Relaxed structures from a DFT study of Se on O's site in ZrO2 (Pca21)

They can include metastable forms and reference structures, such as a clean host or a free molecule. Learned potentials proposed many of the starting structures, and made any amorphous part.

A periodic cell (O63SeZr32, charge +2), relaxed in HSE06:
96
Lattice="10.5722 0 0 5.2861 -10.1442 0 5.2861 0 -10.1948" pbc="T T T"
Zr 16.006 -3.917 -10.188
O 19.967 -9.911 -8.98
O 6.714 -0.246 -8.989
O 14.722 -9.974 -8.895
O 11.967 -5.159 -8.936
O 17.298 -5.239 -8.894
O 14.62 -5.086 -8.9
O 9.246 -4.673 -8.927
O 12.05 -0.148 -8.928
O 13.196 -7.501 -8.478
O 16.536 -7.899 -8.406
O 8.752 -7.19 -8.358
O 5.936 -2.896 -8.364
O 11.277 -2.88 -8.372
O 13.932 -2.204 -8.414
Se 11.386 -7.791 -8.322
O 8.603 -2.059 -8.261
Zr 18.351 -8.911 -7.669
Zr 5.101 -1.155 -7.691
Zr 15.818 -6.183 -7.563
Zr 13.08 -3.879 -7.627
Zr 7.678 -3.756 -7.643
Zr 10.51 -1.218 -7.608
Zr 13.211 -9.368 -7.53
Zr 10.212 -5.776 -7.525
O 9.194 -9.905 -6.425
O 14.426 -4.904 -6.359
O 6.553 -0.273 -6.38
O 11.857 -0.135 -6.398
O 14.552 -10.064 -6.273
O 6.485 -5.193 -6.339
O 11.777 -5.181 -6.337
O 9.048 -4.744 -6.269
O 7.214 -7.887 -5.887
O 15.118 -7.323 -5.947
O 12.521 -2.829 -5.851
O 4.572 -2.179 -5.876
O 9.869 -7.157 -5.773
O 7.193 -2.86 -5.782
O 9.92 -2.203 -5.765
O 12.591 -8.054 -5.726
Zr 16.061 -8.96 -5.097
Zr 10.775 -8.889 -5.134
Zr 13.39 -6.295 -5.088
Zr 5.426 -3.837 -5.054
Zr 13.428 -1.159 -5.125
Zr 8.099 -6.265 -5.03
Zr 10.788 -3.838 -4.988
Zr 8.12 -1.249 -5.018
O 9.394 -9.951 -3.856
O 12.032 -0.18 -3.87
O 14.675 -9.974 -3.807
O 12.056 -5.257 -3.788
O 6.729 -5.235 -3.806
O 9.4 -4.899 -3.772
O 14.673 -4.916 -3.808
O 6.73 -0.177 -3.826
O 6.032 -7.944 -3.348
O 11.287 -7.943 -3.277
O 8.653 -7.259 -3.26
O 13.966 -7.291 -3.326
O 6.024 -2.856 -3.268
O 3.395 -2.211 -3.307
O 8.682 -2.239 -3.275
O 11.348 -2.891 -3.234
Zr 7.807 -8.978 -2.594
Zr 13.049 -8.952 -2.59
Zr 5.128 -6.291 -2.563
Zr 7.774 -3.904 -2.552
Zr 5.14 -1.154 -2.568
Zr 10.423 -1.222 -2.59
Zr 10.431 -6.263 -2.523
Zr 13.107 -3.895 -2.522
O 1.265 -0.259 -1.369
O 9.155 -9.962 -1.28
O 14.414 -10.024 -1.338
O 6.511 -5.265 -1.283
O 3.887 -4.927 -1.257
O 9.141 -4.879 -1.255
O 6.512 -0.174 -1.283
O 11.787 -5.259 -1.247
O 7.141 -7.957 -0.862
O 4.515 -7.341 -0.826
O 12.488 -7.924 -0.747
O 9.79 -7.281 -0.694
O 1.955 -2.915 -0.675
O 7.215 -2.873 -0.746
O 4.58 -2.19 -0.736
O 9.882 -2.204 -0.73
Zr 5.408 -9.088 -0.274
Zr 8.016 -6.243 -0.104
Zr 10.758 -8.953 -0.022
Zr 13.379 -6.255 -0.001
Zr 5.473 -3.86 -0.037
Zr 2.835 -1.214 -0.027
Zr 8.092 -1.197 -0.02

A periodic cell (O63SeZr32, charge +1, net moment 1 μB), relaxed in HSE06:
96
Lattice="10.5722 0 0 5.2861 -10.1442 0 5.2861 0 -10.1948" pbc="T T T"
Zr 13.36 -6.296 -10.189
O 19.925 -9.997 -9.024
O 9.244 -4.724 -8.956
O 6.76 -0.177 -8.99
O 14.721 -10.001 -8.923
O 17.251 -5.26 -8.924
O 11.974 -5.226 -8.904
O 14.625 -4.924 -8.912
O 12.024 -0.189 -8.937
O 16.581 -7.943 -8.387
O 13.852 -7.336 -8.373
O 5.962 -2.853 -8.407
O 11.265 -2.921 -8.36
O 13.927 -2.186 -8.399
O 8.65 -7.176 -8.305
O 8.622 -2.128 -8.308
Se 10.949 -8.039 -8.105
Zr 18.318 -8.954 -7.66
Zr 7.66 -3.811 -7.665
Zr 5.139 -1.14 -7.677
Zr 13.251 -9.13 -7.612
Zr 15.685 -6.256 -7.635
Zr 13.09 -3.858 -7.634
Zr 10.472 -1.228 -7.631
Zr 10.301 -5.742 -7.538
O 9.178 -9.936 -6.412
O 6.462 -5.232 -6.379
O 14.412 -4.906 -6.363
O 6.592 -0.244 -6.392
O 11.835 -0.148 -6.405
O 14.526 -10.003 -6.345
O 11.791 -5.145 -6.311
O 9.06 -4.733 -6.3
O 4.584 -2.189 -5.879
O 7.243 -7.941 -5.83
O 15.17 -7.279 -5.838
O 7.189 -2.869 -5.818
O 12.516 -2.819 -5.837
O 9.905 -2.166 -5.775
O 12.604 -8.007 -5.747
O 9.886 -7.102 -5.676
Zr 10.782 -8.89 -5.168
Zr 16.06 -8.958 -5.088
Zr 8.09 -6.255 -5.069
Zr 13.394 -6.269 -5.072
Zr 5.442 -3.872 -5.087
Zr 8.096 -1.211 -5.091
Zr 13.425 -1.163 -5.121
Zr 10.765 -3.818 -4.994
O 9.39 -9.937 -3.86
O 12.026 -0.18 -3.871
O 14.646 -9.967 -3.846
O 6.719 -5.248 -3.812
O 12.042 -5.238 -3.794
O 9.375 -4.879 -3.781
O 14.669 -4.904 -3.812
O 6.715 -0.173 -3.847
O 6.006 -7.982 -3.262
O 11.288 -7.943 -3.29
O 13.946 -7.27 -3.286
O 6.017 -2.87 -3.277
O 3.386 -2.198 -3.304
O 8.657 -2.229 -3.299
O 8.619 -7.249 -3.239
O 11.333 -2.882 -3.237
Zr 7.808 -8.98 -2.583
Zr 13.036 -8.951 -2.599
Zr 5.138 -1.167 -2.584
Zr 10.399 -1.204 -2.61
Zr 5.132 -6.279 -2.548
Zr 10.408 -6.266 -2.549
Zr 7.773 -3.912 -2.546
Zr 13.101 -3.888 -2.528
O 14.423 -10.008 -1.358
O 1.262 -0.27 -1.369
O 9.16 -9.972 -1.283
O 6.508 -5.278 -1.266
O 11.79 -5.265 -1.272
O 3.878 -4.926 -1.273
O 9.135 -4.913 -1.252
O 6.514 -0.182 -1.296
O 4.535 -7.317 -0.774
O 4.588 -2.206 -0.751
O 9.864 -2.21 -0.768
O 7.189 -7.985 -0.749
O 12.506 -7.949 -0.736
O 9.845 -7.282 -0.723
O 1.957 -2.918 -0.692
O 7.217 -2.895 -0.733
Zr 5.425 -9.076 -0.259
Zr 10.758 -8.965 -0.026
Zr 13.365 -6.255 -0.014
Zr 5.473 -3.879 -0.046
Zr 10.715 -3.91 -0.023
Zr 2.832 -1.217 -0.016
Zr 8.095 -1.201 -0.03

A periodic cell (O63SeZr32), relaxed in HSE06:
96
Lattice="10.5722 0 0 5.2861 -10.1442 0 5.2861 0 -10.1948" pbc="T T T"
Zr 13.356 -6.297 -10.181
Zr 18.632 -6.26 -10.181
O 19.894 -10.029 -9.036
O 6.769 -0.211 -8.992
O 14.719 -10.015 -8.932
O 11.96 -5.243 -8.904
O 17.221 -5.229 -8.933
O 14.612 -4.913 -8.913
O 9.255 -4.735 -8.946
O 12.024 -0.179 -8.935
O 16.559 -7.964 -8.38
O 13.936 -7.321 -8.384
O 11.276 -2.909 -8.376
O 5.965 -2.845 -8.391
O 13.927 -2.206 -8.393
O 8.506 -7.096 -8.312
O 8.632 -2.145 -8.312
Se 11.014 -8.128 -8.009
Zr 18.349 -8.917 -7.673
Zr 7.665 -3.818 -7.662
Zr 5.145 -1.119 -7.675
Zr 13.286 -9.094 -7.631
Zr 15.693 -6.255 -7.644
Zr 10.276 -5.851 -7.557
Zr 13.077 -3.873 -7.641
Zr 10.479 -1.222 -7.633
O 9.16 -9.959 -6.409
O 6.47 -5.237 -6.372
O 14.411 -4.91 -6.366
O 6.616 -0.28 -6.379
O 11.836 -0.153 -6.404
O 14.539 -10.01 -6.341
O 11.771 -5.179 -6.327
O 9.072 -4.764 -6.313
O 4.585 -2.193 -5.864
O 7.246 -7.949 -5.821
O 15.178 -7.279 -5.834
O 7.204 -2.89 -5.802
O 12.51 -2.837 -5.841
O 9.899 -2.183 -5.785
O 12.64 -8.034 -5.671
O 9.872 -7.104 -5.631
Zr 10.791 -8.902 -5.19
Zr 16.061 -8.966 -5.098
Zr 8.08 -6.256 -5.061
Zr 13.395 -6.272 -5.068
Zr 5.44 -3.874 -5.089
Zr 8.098 -1.207 -5.095
Zr 13.415 -1.167 -5.128
Zr 10.757 -3.842 -5.014
O 9.381 -9.937 -3.865
O 12.017 -0.182 -3.865
O 14.643 -9.967 -3.843
O 6.711 -5.249 -3.805
O 12.032 -5.244 -3.8
O 9.364 -4.875 -3.781
O 14.662 -4.905 -3.812
O 6.705 -0.182 -3.841
O 5.995 -7.978 -3.262
O 11.273 -7.954 -3.274
O 13.94 -7.261 -3.255
O 6.003 -2.874 -3.271
O 3.373 -2.198 -3.299
O 8.643 -2.22 -3.287
O 8.599 -7.242 -3.217
O 11.319 -2.882 -3.249
Zr 7.794 -8.977 -2.577
Zr 13.03 -8.956 -2.601
Zr 10.396 -6.272 -2.55
Zr 5.127 -1.165 -2.588
Zr 10.392 -1.203 -2.602
Zr 5.121 -6.277 -2.535
Zr 7.764 -3.906 -2.542
Zr 13.082 -3.893 -2.53
O 14.419 -9.998 -1.35
O 1.242 -0.253 -1.358
O 9.151 -9.974 -1.289
O 6.496 -5.279 -1.264
O 11.768 -5.255 -1.275
O 3.863 -4.922 -1.269
O 6.505 -0.187 -1.294
O 9.121 -4.916 -1.248
O 4.584 -2.211 -0.754
O 9.858 -2.205 -0.767
O 7.189 -7.988 -0.738
O 12.502 -7.956 -0.734
O 4.546 -7.305 -0.733
O 9.845 -7.282 -0.724
O 1.946 -2.913 -0.7
O 7.215 -2.905 -0.729
Zr 5.415 -9.063 -0.198
Zr 10.758 -8.965 -0.02
Zr 5.462 -3.886 -0.04
Zr 10.702 -3.903 -0.013
Zr 2.828 -1.218 -0.016
Zr 8.086 -1.196 -0.023

A periodic cell (O63SeZr32, charge -1, net moment 1 μB), relaxed in HSE06:
96
Lattice="10.5722 0 0 5.2861 -10.1442 0 5.2861 0 -10.1948" pbc="T T T"
Zr 13.348 -6.299 -10.172
Zr 18.649 -6.27 -10.173
O 19.9 -10.049 -9.044
O 6.759 -0.22 -8.991
O 14.712 -10.007 -8.935
O 11.978 -5.212 -8.916
O 17.204 -5.249 -8.934
O 14.615 -4.918 -8.907
O 9.205 -4.635 -8.948
O 12.022 -0.184 -8.939
O 16.543 -7.981 -8.376
O 13.931 -7.312 -8.372
O 5.967 -2.856 -8.386
O 11.273 -2.907 -8.362
O 13.928 -2.21 -8.397
O 8.479 -7.113 -8.339
O 8.621 -2.112 -8.28
Se 11.024 -8.092 -8.043
Zr 18.351 -8.919 -7.679
Zr 5.147 -1.133 -7.682
Zr 13.269 -9.092 -7.636
Zr 15.698 -6.262 -7.647
Zr 10.237 -5.836 -7.554
Zr 7.683 -3.854 -7.638
Zr 13.077 -3.878 -7.636
Zr 10.465 -1.23 -7.624
O 9.167 -9.955 -6.408
O 6.481 -5.241 -6.368
O 14.437 -4.898 -6.367
O 6.611 -0.273 -6.383
O 11.841 -0.149 -6.404
O 14.537 -9.989 -6.339
O 11.819 -5.184 -6.323
O 9.08 -4.689 -6.233
O 4.581 -2.187 -5.859
O 7.245 -7.941 -5.83
O 15.178 -7.269 -5.825
O 7.184 -2.872 -5.776
O 12.512 -2.829 -5.841
O 9.916 -2.155 -5.762
O 12.629 -8.034 -5.674
O 9.862 -7.101 -5.628
Zr 10.785 -8.897 -5.187
Zr 16.063 -8.961 -5.101
Zr 13.389 -6.261 -5.087
Zr 8.085 -6.249 -5.055
Zr 5.444 -3.869 -5.089
Zr 8.104 -1.208 -5.098
Zr 13.411 -1.166 -5.129
Zr 10.76 -3.869 -5.034
O 9.376 -9.94 -3.86
O 12.016 -0.184 -3.865
O 14.647 -9.966 -3.839
O 12.027 -5.256 -3.795
O 6.705 -5.246 -3.804
O 14.652 -4.903 -3.817
O 6.705 -0.183 -3.842
O 9.368 -4.883 -3.749
O 5.998 -7.981 -3.267
O 11.266 -7.959 -3.271
O 13.93 -7.264 -3.269
O 5.993 -2.882 -3.258
O 3.366 -2.202 -3.295
O 8.635 -2.223 -3.279
O 8.595 -7.246 -3.207
O 11.315 -2.891 -3.249
Zr 7.79 -8.983 -2.57
Zr 13.028 -8.953 -2.599
Zr 5.121 -1.173 -2.582
Zr 10.392 -1.216 -2.603
Zr 5.113 -6.286 -2.549
Zr 10.396 -6.278 -2.534
Zr 7.763 -3.912 -2.534
Zr 13.074 -3.898 -2.528
O 14.409 -10.015 -1.35
O 1.239 -0.264 -1.356
O 9.148 -9.983 -1.283
O 6.495 -5.305 -1.268
O 11.767 -5.253 -1.273
O 3.872 -4.937 -1.277
O 6.5 -0.193 -1.295
O 9.115 -4.922 -1.233
O 4.535 -7.338 -0.774
O 9.858 -2.216 -0.768
O 7.193 -7.998 -0.732
O 12.491 -7.955 -0.746
O 9.843 -7.287 -0.714
O 1.946 -2.919 -0.701
O 7.212 -2.912 -0.732
O 4.586 -2.219 -0.747
Zr 5.411 -9.076 -0.2
Zr 10.758 -8.971 -0.019
Zr 5.462 -3.915 -0.029
Zr 10.706 -3.91 -0.002
Zr 2.837 -1.242 -0.001
Zr 8.079 -1.211 -0.023

A periodic cell (O63SeZr32, charge -2), relaxed in HSE06:
96
Lattice="10.5722 0 0 5.2861 -10.1442 0 5.2861 0 -10.1948" pbc="T T T"
Zr 16.041 -8.965 -10.169
Zr 13.267 -1.317 -10.063
O 19.943 -10.074 -9.017
O 14.599 -4.944 -8.951
O 9.266 -4.675 -8.99
O 6.794 -0.23 -8.977
O 14.752 -10.072 -8.922
O 11.921 -5.176 -8.936
O 17.221 -5.228 -8.943
O 11.575 -2.526 -8.861
O 12.118 -0.005 -8.945
O 16.559 -7.914 -8.362
O 13.934 -7.345 -8.406
O 5.996 -2.859 -8.392
O 8.519 -7.058 -8.331
O 8.68 -2.183 -8.301
O 13.987 -2.228 -8.315
Se 11.047 -8.072 -8.032
Zr 18.383 -8.867 -7.672
Zr 15.669 -6.231 -7.658
Zr 7.674 -3.85 -7.667
Zr 5.153 -1.146 -7.669
Zr 13.306 -9.128 -7.641
Zr 10.321 -5.741 -7.55
Zr 12.904 -3.863 -7.576
Zr 10.487 -1.415 -7.523
O 9.182 -9.935 -6.406
O 6.473 -5.251 -6.395
O 14.439 -4.879 -6.381
O 6.622 -0.28 -6.383
O 11.848 -0.177 -6.409
O 14.549 -10.019 -6.328
O 11.919 -5.412 -6.256
O 9.033 -4.807 -6.284
O 7.24 -7.972 -5.811
O 15.182 -7.284 -5.837
O 7.2 -2.895 -5.823
O 12.506 -2.814 -5.822
O 4.597 -2.159 -5.831
O 9.866 -2.145 -5.686
O 12.663 -8.09 -5.648
O 9.864 -7.13 -5.599
Zr 10.805 -8.888 -5.184
Zr 16.051 -8.999 -5.11
Zr 8.072 -6.281 -5.061
Zr 13.422 -6.292 -5.072
Zr 5.42 -3.883 -5.125
Zr 10.778 -3.9 -5.139
Zr 8.08 -1.2 -5.08
Zr 13.421 -1.131 -5.126
O 9.369 -9.931 -3.857
O 12.01 -0.178 -3.864
O 14.634 -9.97 -3.817
O 6.676 -5.274 -3.839
O 12.024 -5.246 -3.786
O 9.354 -4.894 -3.809
O 14.648 -4.912 -3.827
O 6.697 -0.191 -3.817
O 5.982 -7.984 -3.273
O 11.266 -7.957 -3.263
O 5.979 -2.884 -3.328
O 11.302 -2.873 -3.258
O 3.352 -2.193 -3.32
O 8.62 -2.225 -3.295
O 13.926 -7.284 -3.227
O 8.579 -7.245 -3.198
Zr 7.767 -8.98 -2.563
Zr 13.021 -8.981 -2.55
Zr 5.097 -6.296 -2.552
Zr 10.397 -6.266 -2.568
Zr 7.766 -3.934 -2.617
Zr 5.12 -1.175 -2.601
Zr 10.348 -1.241 -2.571
Zr 13.044 -3.873 -2.545
O 9.113 -9.982 -1.28
O 14.364 -10.026 -1.305
O 6.498 -5.307 -1.292
O 11.751 -5.252 -1.275
O 3.852 -4.936 -1.302
O 9.11 -4.927 -1.282
O 1.212 -0.266 -1.348
O 6.435 -0.187 -1.266
O 7.216 -2.906 -0.924
O 4.533 -2.244 -0.843
O 7.176 -7.999 -0.735
O 12.487 -7.929 -0.735
O 4.537 -7.323 -0.742
O 9.834 -7.284 -0.726
O 1.93 -2.91 -0.702
O 9.827 -2.232 -0.732
Zr 5.378 -9.095 -0.19
Zr 5.492 -3.867 -0.121
Zr 8.081 -6.304 -0.005
Zr 13.352 -6.246 0
Zr 10.679 -3.917 -0.014
Zr 2.84 -1.225 -0.018

A periodic cell (O63SeZr32, charge -3, net moment 1 μB), relaxed in HSE06:
96
Lattice="10.5722 0 0 5.2861 -10.1442 0 5.2861 0 -10.1948" pbc="T T T"
Zr 16.041 -8.969 -10.166
Zr 13.352 -6.303 -10.186
Zr 18.657 -6.251 -10.182
Zr 13.271 -1.325 -10.06
O 17.43 -10.127 -8.971
O 19.963 -10.085 -9.017
O 11.942 -5.147 -8.958
O 9.249 -4.633 -8.99
O 6.793 -0.229 -8.979
O 14.753 -10.065 -8.922
O 17.214 -5.241 -8.948
O 14.606 -4.945 -8.95
O 11.583 -2.515 -8.857
O 16.547 -7.923 -8.356
O 13.937 -7.338 -8.398
O 5.995 -2.862 -8.396
O 8.492 -7.073 -8.341
O 8.668 -2.162 -8.279
O 14.004 -2.226 -8.325
Se 11.053 -8.024 -8.051
Zr 18.39 -8.864 -7.674
Zr 15.676 -6.227 -7.665
Zr 7.691 -3.877 -7.664
Zr 5.163 -1.15 -7.669
Zr 13.29 -9.124 -7.643
Zr 12.918 -3.869 -7.586
Zr 10.324 -5.718 -7.482
Zr 10.481 -1.451 -7.492
O 9.186 -9.923 -6.406
O 6.472 -5.259 -6.394
O 14.489 -4.85 -6.38
O 6.619 -0.267 -6.386
O 11.846 -0.163 -6.423
O 14.546 -10.018 -6.328
O 12.043 -5.403 -6.303
O 8.947 -4.741 -6.23
O 12.474 -2.779 -5.866
O 7.242 -7.968 -5.811
O 15.189 -7.284 -5.837
O 7.165 -2.864 -5.82
O 4.584 -2.151 -5.831
O 9.87 -2.15 -5.67
O 12.667 -8.089 -5.643
O 9.874 -7.097 -5.591
Zr 10.808 -8.874 -5.19
Zr 10.765 -3.971 -5.19
Zr 16.052 -9.005 -5.116
Zr 8.063 -6.273 -5.054
Zr 13.447 -6.282 -5.082
Zr 5.425 -3.874 -5.132
Zr 8.082 -1.202 -5.083
Zr 13.413 -1.129 -5.141
O 9.367 -9.933 -3.859
O 12.007 -0.184 -3.868
O 14.638 -9.973 -3.816
O 6.669 -5.269 -3.839
O 12.015 -5.28 -3.79
O 9.349 -4.913 -3.785
O 14.643 -4.914 -3.827
O 6.694 -0.194 -3.824
O 5.985 -7.984 -3.281
O 11.259 -7.969 -3.262
O 5.971 -2.886 -3.317
O 3.342 -2.2 -3.327
O 8.608 -2.226 -3.288
O 8.575 -7.257 -3.195
O 13.93 -7.293 -3.227
O 11.299 -2.893 -3.238
Zr 7.767 -8.989 -2.563
Zr 5.092 -6.3 -2.551
Zr 10.396 -6.273 -2.561
Zr 7.766 -3.937 -2.61
Zr 13.026 -3.882 -2.555
Zr 10.351 -1.26 -2.578
Zr 5.112 -1.179 -2.601
Zr 13.019 -8.986 -2.55
O 9.108 -9.991 -1.281
O 14.357 -10.033 -1.302
O 6.494 -5.317 -1.299
O 11.749 -5.248 -1.275
O 3.855 -4.943 -1.306
O 9.101 -4.933 -1.269
O 1.208 -0.272 -1.35
O 6.427 -0.187 -1.276
O 7.215 -2.911 -0.92
O 4.536 -7.337 -0.754
O 4.539 -2.246 -0.835
O 7.18 -8.004 -0.74
O 12.481 -7.918 -0.748
O 9.833 -7.288 -0.72
O 1.938 -2.913 -0.7
O 9.829 -2.237 -0.738
Zr 5.381 -9.099 -0.181
Zr 5.488 -3.887 -0.107
Zr 10.684 -3.916 -0.011
Zr 2.851 -1.235 -0.006

A periodic cell (O63SeZr32, charge -4), relaxed in HSE06:
96
Lattice="10.5722 0 0 5.2861 -10.1442 0 5.2861 0 -10.1948" pbc="T T T"
Zr 16.027 -8.965 -10.193
Zr 13.382 -6.249 -10.183
Zr 18.634 -6.217 -10.189
Zr 13.274 -1.32 -10.066
O 19.934 -10.09 -9.03
O 9.257 -4.664 -8.959
O 12.107 -0.004 -8.984
O 14.745 -10.065 -8.917
O 11.898 -5.172 -8.904
O 17.213 -5.222 -8.91
O 14.591 -4.921 -8.934
O 6.812 -0.219 -8.934
O 11.543 -2.543 -8.837
O 16.547 -7.907 -8.403
O 13.907 -7.324 -8.405
O 8.514 -7.045 -8.356
O 5.985 -2.851 -8.367
O 8.664 -2.192 -8.252
O 13.964 -2.227 -8.296
Se 11.019 -8.066 -8.035
Zr 18.418 -8.873 -7.755
Zr 15.663 -6.228 -7.666
Zr 5.146 -1.133 -7.669
Zr 13.283 -9.099 -7.634
Zr 7.657 -3.865 -7.612
Zr 12.878 -3.858 -7.553
Zr 10.266 -5.744 -7.494
Zr 10.459 -1.452 -7.498
O 14.532 -10.035 -6.35
O 9.169 -9.939 -6.428
O 6.4 -5.241 -6.359
O 14.399 -4.875 -6.364
O 6.6 -0.263 -6.368
O 11.85 -0.2 -6.43
O 11.884 -5.408 -6.22
O 8.966 -4.849 -6.226
O 17.823 -7.977 -5.99
O 15.125 -7.316 -5.928
O 7.187 -2.865 -5.811
O 12.486 -2.808 -5.803
O 4.577 -2.155 -5.825
O 9.853 -2.146 -5.652
O 12.647 -8.073 -5.634
O 9.817 -7.147 -5.544
Zr 16.079 -8.976 -5.208
Zr 10.783 -8.88 -5.174
Zr 13.43 -6.273 -5.059
Zr 5.409 -3.875 -5.069
Zr 10.757 -3.898 -5.084
Zr 8.072 -1.174 -5.072
Zr 13.426 -1.116 -5.125
Zr 7.965 -6.405 -4.912
O 9.367 -9.953 -3.902
O 14.622 -9.894 -3.857
O 11.939 -0.144 -3.861
O 12.048 -5.236 -3.761
O 6.749 -5.112 -3.83
O 14.68 -4.95 -3.811
O 9.387 -4.895 -3.767
O 6.697 -0.17 -3.815
O 6.248 -7.632 -3.744
O 5.986 -2.812 -3.309
O 3.347 -2.192 -3.325
O 8.641 -2.163 -3.283
O 11.288 -7.951 -3.249
O 13.973 -7.307 -3.224
O 11.31 -2.842 -3.223
O 8.615 -7.238 -3.094
Zr 7.81 -3.87 -2.605
Zr 5.095 -1.122 -2.602
Zr 10.383 -1.111 -2.568
Zr 13.034 -8.992 -2.548
Zr 7.56 -8.94 -2.465
Zr 5.119 -6.433 -2.46
Zr 10.406 -6.27 -2.54
Zr 13.046 -3.855 -2.521
O 14.325 -10.084 -1.291
O 9.135 -9.94 -1.281
O 6.522 -5.318 -1.276
O 11.765 -5.252 -1.258
O 3.878 -4.914 -1.293
O 9.133 -4.89 -1.261
O 6.44 -0.187 -1.281
O 1.342 -0.444 -1.244
O 7.215 -2.919 -0.889
O 4.542 -2.235 -0.836
O 7.201 -7.964 -0.666
O 12.499 -7.927 -0.743
O 4.511 -7.262 -0.665
O 9.86 -7.236 -0.676
O 9.84 -2.229 -0.705
O 1.972 -2.966 -0.643
Zr 5.426 -9.098 -0.248
Zr 5.481 -3.886 -0.122
Zr 10.696 -3.888 -0.004
Zr 2.871 -1.218 -0.002

A periodic cell (O63SeZr32, charge +4), relaxed in DD-RSH-CAM:
96
Lattice="10.5722 0 0 5.2861 -10.1442 0 5.2861 0 -10.1948" pbc="T T T"
Zr 8.06 -1.175 -10.151
O 9.163 -4.689 -9.1
O 12.035 -5.222 -9
O 12.006 -9.991 -8.909
O 14.737 -9.999 -8.881
O 19.939 -9.917 -8.93
O 17.268 -5.255 -8.924
O 14.667 -4.914 -8.927
O 11.994 -0.268 -8.895
O 13.894 -7.342 -8.466
O 5.982 -2.762 -8.469
O 16.689 -7.915 -8.44
O 13.91 -2.178 -8.421
O 11.151 -3.105 -8.294
O 8.57 -2.098 -8.311
O 9.011 -7.318 -8.083
Zr 15.68 -6.27 -7.651
Zr 10.402 -5.411 -7.749
Zr 7.613 -3.79 -7.664
Zr 13.306 -9.054 -7.564
Zr 18.217 -9.069 -7.589
Zr 13.146 -3.842 -7.619
Zr 10.429 -1.279 -7.619
Zr 5.098 -1.141 -7.605
Se 10.543 -7.849 -7.323
O 6.423 -5.229 -6.387
O 14.392 -4.958 -6.379
O 9.061 -4.805 -6.389
O 11.768 -0.149 -6.365
O 14.492 -10.054 -6.328
O 9.115 -10.014 -6.314
O 11.787 -5.116 -6.331
O 6.568 -0.276 -6.33
O 12.431 -7.945 -5.97
O 7.205 -7.902 -5.874
O 15.071 -7.384 -5.939
O 12.501 -2.8 -5.881
O 4.55 -2.251 -5.915
O 7.175 -2.892 -5.828
O 9.871 -2.229 -5.82
O 9.976 -7.341 -5.74
Zr 13.382 -6.28 -5.087
Zr 8.025 -6.227 -5.094
Zr 5.424 -3.879 -5.071
Zr 8.128 -1.27 -5.081
Zr 16.036 -8.958 -5.042
Zr 10.77 -3.825 -4.993
Zr 13.386 -1.219 -5.047
Zr 10.821 -9.175 -4.936
O 14.684 -4.968 -3.852
O 9.392 -4.946 -3.852
O 14.686 -10.009 -3.812
O 6.75 -5.255 -3.847
O 12.045 -5.249 -3.808
O 6.783 -0.218 -3.771
O 12.066 -0.149 -3.81
O 9.426 -10.042 -3.744
O 8.683 -7.315 -3.375
O 13.976 -7.329 -3.351
O 11.358 -7.961 -3.326
O 6.031 -7.945 -3.284
O 6.025 -2.89 -3.269
O 11.363 -2.846 -3.299
O 3.433 -2.269 -3.328
O 8.711 -2.276 -3.325
Zr 10.415 -6.295 -2.586
Zr 7.794 -3.91 -2.567
Zr 13.083 -3.879 -2.556
Zr 10.416 -1.212 -2.57
Zr 7.807 -8.95 -2.527
Zr 13.076 -8.944 -2.528
Zr 5.139 -6.286 -2.549
Zr 5.142 -1.241 -2.47
O 14.444 -9.984 -1.294
O 11.795 -5.254 -1.288
O 6.509 -5.238 -1.325
O 3.866 -4.921 -1.347
O 9.161 -4.914 -1.3
O 1.199 -0.212 -1.288
O 9.104 -9.987 -1.22
O 6.497 -0.149 -1.248
O 7.129 -7.919 -0.753
O 12.504 -7.913 -0.753
O 9.829 -7.327 -0.821
O 7.178 -2.829 -0.773
O 9.828 -2.216 -0.78
O 4.526 -7.272 -0.702
O 1.926 -2.863 -0.746
O 4.524 -2.191 -0.713
Zr 5.396 -9.038 -0.183
Zr 13.297 -6.167 -0.114
Zr 5.478 -3.845 -0.148
Zr 10.74 -8.966 -0.005
Zr 8.124 -6.278 -0.046
Zr 10.717 -3.877 -0.035
Zr 8.104 -1.185 -0.007
